Relaxed structures: SrPd2In

Films of SrPd2In with (10-10) faces were cut to different thicknesses. Each has the bulk's composition, and bare surfaces. Indices refer to the conventional cell of the ordered crystal (P63/mmc). The in-plane lattice was held at the bulk's, and all atoms relaxed.

The (10-10) surface of SrPd2In (P63/mmc), 4.0 Å film, relaxed in r2SCAN:
8
Lattice="4.6186 0 0 0 10.2779 0 0 0 15.6477" pbc="T T F"
Sr 0 2.569 6.164
Pd 0 6.296 7.072
Pd 0 9.121 7.072
In 2.309 0 7.824
In 2.309 5.139 7.824
Pd 0 1.157 8.576
Pd 0 3.982 8.576
Sr 0 7.708 9.484

The (10-10) surface of SrPd2In (P63/mmc), 4.0 Å film, relaxed in PBEsol:
8
Lattice="4.5858 0 0 0 10.0893 0 0 0 15.6477" pbc="T T F"
Sr 0 2.522 6.177
Pd 0 6.185 7.063
Pd 0 8.949 7.063
In 2.293 0 7.824
In 2.293 5.045 7.824
Pd 0 1.14 8.585
Pd 0 3.905 8.585
Sr 0 7.567 9.47

The (10-10) surface of SrPd2In (P63/mmc), 11.9 Å film, relaxed in r2SCAN:
24
Lattice="4.6186 0 0 0 10.2779 0 0 0 23.5906" pbc="T T F"
Sr 0 2.569 6.843
Pd 0 6.33 6.775
Pd 0 9.087 6.775
In 2.309 5.349 7.714
In 2.309 10.068 7.714
Pd 0 0.491 9.054
Pd 0 4.648 9.054
Sr 0 7.708 9.408
Sr 2.309 2.569 10.379
Pd 2.309 5.63 10.461
Pd 2.309 9.787 10.461
In 0 0 11.795
In 0 5.139 11.795
Pd 2.309 0.491 13.13
Pd 2.309 4.648 13.13
Sr 2.309 7.708 13.212
Sr 0 2.569 14.182
Pd 0 5.63 14.536
Pd 0 9.787 14.536
In 2.309 0.21 15.877
In 2.309 4.929 15.877
Sr 0 7.708 16.747
Pd 0 1.191 16.816
Pd 0 3.948 16.816

The (10-10) surface of SrPd2In (P63/mmc), 11.9 Å film, relaxed in PBEsol:
24
Lattice="4.5858 0 0 0 10.0893 0 0 0 23.5906" pbc="T T F"
Pd 0 6.212 6.798
Pd 0 8.922 6.798
Sr 0 2.522 6.864
In 2.293 5.277 7.744
In 2.293 9.857 7.744
Pd 0 0.499 9.072
Pd 0 4.546 9.072
Sr 0 7.567 9.423
Sr 2.293 2.522 10.379
Pd 2.293 5.541 10.472
Pd 2.293 9.593 10.472
In 0 0 11.795
In 0 5.045 11.795
Pd 2.293 0.496 13.119
Pd 2.293 4.548 13.119
Sr 2.293 7.567 13.212
Sr 0 2.522 14.167
Pd 0 5.544 14.519
Pd 0 9.59 14.519
In 2.293 0.232 15.847
In 2.293 4.813 15.847
Sr 0 7.567 16.727
Pd 0 1.168 16.793
Pd 0 3.877 16.793
